Relaxed structures: Pt2GeSi

One point defect at a time was put into Pt2GeSi: Si vacancy; Ge vacancy; Pt vacancy (next to 2 Ge and 4 Si). The perfect cell has 32 atoms. Its lattice was held, and the atoms relaxed.

A neutral Si vacancy in Pt2GeSi (Pmma), 32-atom cell, relaxed in PBEsol (VASP):
{"group": "Imm2", "cell": {"a": 9.808, "b": 9.816, "c": 10.002}, "sites": [["Ge", "4d", 0, 0.2507, 0.2076], ["Ge", "4d", 0, 0.2651, 0.7052], ["Ge", "8e", 0.2449, 0.2552, 0.5428], ["Pt", "2a", 0, 0, 0.2796], ["Pt", "2a", 0, 0, 0.7798], ["Pt", "2b", 0, 0.5, 0.284], ["Pt", "2b", 0, 0.5, 0.801], ["Pt", "4c", 0.242, 0, 0.9644], ["Pt", "4c", 0.2473, 0, 0.464], ["Pt", "4d", 0, 0.2398, 0.4599], ["Pt", "4d", 0, 0.2461, 0.9605], ["Pt", "8e", 0.2474, 0.2553, 0.2903], ["Si", "2a", 0, 0, 0.0377], ["Si", "2a", 0, 0, 0.5387], ["Si", "2b", 0, 0.5, 0.0418], ["Si", "4c", 0.2373, 0.5, 0.7102], ["Si", "4c", 0.2498, 0.5, 0.2113]]}

A neutral Ge vacancy in Pt2GeSi (Pmma), 32-atom cell, relaxed in PBEsol (VASP):
{"group": "Imm2", "cell": {"a": 9.808, "b": 9.816, "c": 10.002}, "sites": [["Ge", "2a", 0, 0, 0.2882], ["Ge", "2a", 0, 0, 0.7887], ["Ge", "2b", 0, 0.5, 0.7961], ["Ge", "4c", 0.2347, 0.5, 0.4545], ["Ge", "4c", 0.2497, 0.5, 0.9578], ["Pt", "2a", 0, 0, 0.0339], ["Pt", "2a", 0, 0, 0.5342], ["Pt", "2b", 0, 0.5, 0.0429], ["Pt", "2b", 0, 0.5, 0.5475], ["Pt", "4c", 0.246, 0.5, 0.2107], ["Pt", "4c", 0.2483, 0, 0.2104], ["Pt", "4d", 0, 0.249, 0.7138], ["Pt", "4d", 0, 0.2556, 0.2157], ["Pt", "8e", 0.2453, 0.2521, 0.0375], ["Si", "4d", 0, 0.2506, 0.9616], ["Si", "4d", 0, 0.2647, 0.4591], ["Si", "8e", 0.244, 0.2559, 0.2898]]}

A neutral Pt vacancy (next to 2 Ge and 4 Si) in Pt2GeSi (Pmma), 32-atom cell, relaxed in PBEsol (VASP):
{"group": "Imm2", "cell": {"a": 9.808, "b": 9.816, "c": 10.002}, "sites": [["Ge", "4d", 0, 0.2526, 0.2092], ["Ge", "4d", 0, 0.2669, 0.7084], ["Ge", "8e", 0.2496, 0.2519, 0.0405], ["Pt", "2a", 0, 0, 0.2863], ["Pt", "2a", 0, 0, 0.7854], ["Pt", "2b", 0, 0.5, 0.2924], ["Pt", "4c", 0.2447, 0.5, 0.9634], ["Pt", "4c", 0.2476, 0, 0.9613], ["Pt", "4d", 0, 0.2429, 0.4597], ["Pt", "4d", 0, 0.2562, 0.9604], ["Pt", "8e", 0.2452, 0.2585, 0.7884], ["Si", "2a", 0, 0, 0.0369], ["Si", "2a", 0, 0, 0.542], ["Si", "2b", 0, 0.5, 0.04], ["Si", "2b", 0, 0.5, 0.5456], ["Si", "4c", 0.2418, 0, 0.2093], ["Si", "4c", 0.2489, 0, 0.7127]]}
